Crystal record: Ta3Ti3Al2C4 (P3m1)

This crystal was modelled from Ta3Nb3Al2C4 (P3m1; itself made from Ta3AlC2 by substitution) by replacing Nb by Ti.

Structure relaxed by PBEsol in the program VASP. Relaxed separately: the machine-learned potential MACE-MPA-0.

Computing times, on virtual CPUs of a shared server
Method | k-points | One run
PBEsol (VASP) | 12×12×2 | 3.2 min on 2 CPUs
r2SCAN (VASP) | 12×12×2 | 11 min on 2 CPUs
MACE-MPA-0 | n/a | under 1 s on 1 CPU
One run is the wall time to compute the 12-atom cell from scratch, at fixed geometry with those k-points, plus any analysis of its bands, orbitals and charges, which differs between methods.

The density of states is a broadened average over interpolated bands, and can be 20% or more from the value at the Fermi level itself. The formation energy's elemental references include diamond-cubic C.

The crystal is trigonal (P3m1). Its primitive cell in extended XYZ format, in Å:
12
Lattice="0 2.6712 1.5422 0 -2.6712 1.5422 18.6033 0 0" pbc="T T T"
C 8.013 0.89 1.542
C 1.285 0.89 1.542
C 10.535 -0.89 1.542
C 17.242 -0.89 1.542
Al 4.724 0 0
Al 13.959 0 0
Ti 6.954 -0.89 1.542
Ti 16.148 0.89 1.542
Ti 9.297 0 0
Ta 2.474 -0.89 1.542
Ta 11.713 0.89 1.542
Ta 18.578 0 0

At 0 K, MACE-MPA-0 finds no imaginary vibration in a supercell of 48 atoms.

Property | PBEsol | MACE-MPA-0
Formation energy (eV/atom) | −0.758 | −0.737
Volume per atom (Å³) | 12.77 | 12.93
Bulk modulus (GPa) | n/a | 193
Density of states within 0.4 eV of E_F (states/eV per atom) | 0.32 | n/a

It has no band gap in PBEsol, and the states at the Fermi level are mainly Ti d and Ta d.